Relaxed structures: In2CO

In In2CO, one C atom in 8 was replaced by N or As. All runs used one cell of 32 atoms, in which the atoms and the lattice relaxed.

N substituting for C in In2CO (P-6m2), 1 in 8, relaxed in PBEsol (VASP):
{"group": "P-6m2", "cell": {"a": 7.729, "c": 9.489}, "sites": [["C", "1b", 0, 0, 0.5], ["C", "3j", 0.5008, 0.0017, 0], ["C", "3k", 0.0009, 0.5004, 0.5], ["In", "1e", "2/3", "1/3", 0], ["In", "1f", "2/3", "1/3", 0.5], ["In", "2g", 0, 0, 0.2547], ["In", "3j", 0.1683, 0.3367, 0], ["In", "3k", 0.1669, 0.3338, 0.5], ["In", "6n", 0.5005, 0.0011, 0.2506], ["N", "1a", 0, 0, 0], ["O", "2i", "2/3", "1/3", 0.2505], ["O", "6n", 0.1629, 0.3258, 0.2444]]}

As substituting for C in In2CO (P-6m2), 1 in 8, relaxed in PBEsol (VASP):
{"group": "P-6m2", "cell": {"a": 7.833, "c": 9.64}, "sites": [["As", "1a", 0, 0, 0], ["C", "1b", 0, 0, 0.5], ["C", "3j", 0.5023, 0.0047, 0], ["C", "3k", 0.501, 0.002, 0.5], ["In", "1e", "2/3", "1/3", 0], ["In", "1f", "2/3", "1/3", 0.5], ["In", "2g", 0, 0, 0.2718], ["In", "3j", 0.1856, 0.3712, 0], ["In", "3k", 0.1704, 0.3408, 0.5], ["In", "6n", 0.5011, 0.0022, 0.2539], ["O", "2i", "2/3", "1/3", 0.2473], ["O", "6n", 0.1697, 0.3393, 0.2523]]}
